Crystal record: CaFe3Mn4O12 (R-3)

The starting structure is that of SrMn7O12 (R-3), with the Mn on one of its sites replaced by Fe, and Sr replaced by Ca.

Method
VASP relaxed the atoms and the lattice in PBE+U, with PBE PAW potentials (O, Ca_pv, Mn_pv, Fe_pv), a 520 eV cutoff, Gaussian smearing of 0.05 eV, U = 3.9 eV on Mn d, U = 5.3 eV on Fe d and 4×4×4 k-points along the computed cell's own vectors. r2SCAN was run once at that geometry, with no U, from the same starting spins. The spins are collinear and spin–orbit coupling is left out, so no moment has an orbital part. An atom's moment is the part within a sphere round it, so the atoms' moments needn't add up to the cell's. In a test, such moments on V to Ni lay typically 0.2 to 0.4 μB from measured ordered moments. In a test, a search of spin orders like the one below ended with antiparallel spins for three in four known antiferromagnets, and with parallel ones for seven in eight ferromagnets.

Computing times, on virtual CPUs of a shared Intel Xeon server
Method | k-points | Work | Runs | Total CPU time
PBE+U (VASP) | 4×4×4 | 1 cell of 20 atoms, relaxed | 10 | 2.4 h
r2SCAN (VASP) | 4×4×4 | 1 cell of 20 atoms, fixed geometry | 1 | 25 min
A total includes any relaxation, mostly from another method's geometry, and further runs for band edges, spin states, other properties or references, whose cells and meshes can differ.

A machine-learned potential finds that the relaxed structure, once disturbed, distorts and gains about 31 meV per atom or more. The PBE+U formation energy is against the pure elements, each relaxed by the same method but with no U on Mn or Fe. It includes the fitted corrections of Wang et al. (2021) that the Materials Project uses: −0.687 eV for each O, −1.668 eV for each Mn and −2.256 eV for each Fe. In a test on known compounds, such values lay typically 0.05 eV per atom from measured enthalpies, and over 0.18 in one case of ten. It doesn't show whether the crystal is stable against other compounds.

Results
Net spin moment of the 20-atom cell: PBE+U gives 0.00 μB, r2SCAN gives 0.00 μB
Formation energy: PBE+U gives −1.911 eV/atom
Volume: PBE+U gives 10.52 Å³ per atom

In PBE+U the state given has antiparallel spins that cancel, and a gap at the computed k-points. Its spins started with sizes of 5 μB on Mn and 5 μB on Fe. The crystal was first relaxed from a start with parallel spins, and two other patterns of signs were then tried at that geometry. The lower lay 45 meV per atom of Fe or Mn below the first state, so it was relaxed in its turn and is the one given. The first had parallel spins, with a net moment of 30.00 μB for this cell. An order that wasn't tried may lie lower. The relaxation kept the symmetry of the atoms and their starting spins. Any distortions of under 0.02 Å were then averaged out.

Structure
The crystal is trigonal (R-3). Its 20-atom cell in extended XYZ format, in Å:
20
Lattice="5.306 3.0634 2.1577 -5.306 3.0634 2.1577 0 -6.1268 2.1577" pbc="T T T"
O 3.577 0.96 2.65
O -2.619 2.618 2.65
O -0.957 -3.577 2.65
O -3.577 -0.96 3.824
O 2.619 -2.618 3.824
O 0.957 3.577 3.824
O 1.561 -0.108 4.382
O -0.687 1.406 4.382
O -0.874 -1.298 4.382
O -1.561 0.108 2.091
O 0.687 -1.406 2.091
O 0.874 1.298 2.091
Ca 0 0 0
Mn 2.653 1.532 1.079
Mn -2.653 1.532 1.079
Mn 0 -3.063 1.079
Mn 0 0 3.237
Fe -2.653 -1.532 2.158
Fe 2.653 -1.532 2.158
Fe 0 3.063 2.158

Spin moments in μB, in the same order of atoms:
PBE+U: −0.15 −0.15 −0.15 −0.15 −0.15 −0.15 −0.14 −0.14 −0.14 −0.14 −0.14 −0.14 −0.02 3.78 3.78 3.78 3.26 −4.26 −4.26 −4.26
r2SCAN: −0.12 −0.12 −0.12 −0.12 −0.12 −0.12 −0.12 −0.12 −0.12 −0.12 −0.12 −0.12 −0.02 3.52 3.52 3.52 3.02 −4.01 −4.01 −4.01